Monoclinic Ti2BiSb from first principles

Ti2BiSb was modelled from ZrBi (P213) by replacing Zr by Ti, then replacing 50% of the Bi by Sb in an ordered pattern.

Method
r2SCAN: meta-GGA DFT (our DFT code), gave the structure
HSE06: hybrid DFT (our DFT code), relaxed for itself
PBEsol: plane-wave DFT (our DFT code), relaxed for itself

Computing times, on virtual CPUs of a shared AMD EPYC server
Method | k-points | One run
r2SCAN (our DFT code) | 6×6×6 | 1.8 min on 1 CPU
r2SCAN (VASP) | 6×6×6 | not given
PBEsol (our DFT code) | 6×6×6 | 83 s on 1 CPU
MS2 (VASP) | 6×6×6 | not given
MS-PBEl (VASP) | 6×6×6 | not given
HSE06 (our DFT code) | 5×5×5 | 69 s on 4 CPUs
HSE12s (our DFT code) | 5×5×5 | 74 s on 4 CPUs
One run is the wall time to compute the 8-atom cell from scratch, at fixed geometry with those k-points, plus any analysis of its bands, orbitals and charges, which differs between methods.

HSE06 tends to make a metal's bands too wide and its moments too large, so a GGA is often nearer to measurement. The density of states is a broadened average over interpolated bands, and can be 20% or more from the value at the Fermi level itself.

Properties
Formation energy (eV/atom): r2SCAN gives −0.347, HSE06 gives −0.369, PBEsol gives −0.387
Volume per atom (Å³): r2SCAN gives 20.59, HSE06 gives 20.18, PBEsol gives 20.00
Density of states within 0.4 eV of E_F (states/eV per atom): r2SCAN gives 0.60, HSE06 gives 0.45, PBEsol gives 0.65

It has no band gap in r2SCAN, and the states at the Fermi level are mainly Ti d. It has none in HSE06 or HSE12s either.

Stability
At 0 K, the machine-learned potential PET-MAD-S 1.6 finds no imaginary vibration in a supercell of 64 atoms. Its r2SCAN energy of mixing from TiBi and TiSb in the P213 structure is +7 meV/atom.

Structure
data_Ti2BiSb
_symmetry_space_group_name_H-M 'P21'
_symmetry_Int_Tables_number 4
_cell_length_a 5.481
_cell_length_b 5.48
_cell_length_c 5.486
_cell_angle_alpha 90
_cell_angle_beta 91.4
_cell_angle_gamma 90
loop_
_atom_site_label
_atom_site_fract_x
_atom_site_fract_y
_atom_site_fract_z
Ti1 0.6497 0.1105 0.1058
Ti2 0.1316 0.8923 0.3861
Bi1 0.3442 0.4063 0.4068
Sb1 0.1603 0.0909 0.9092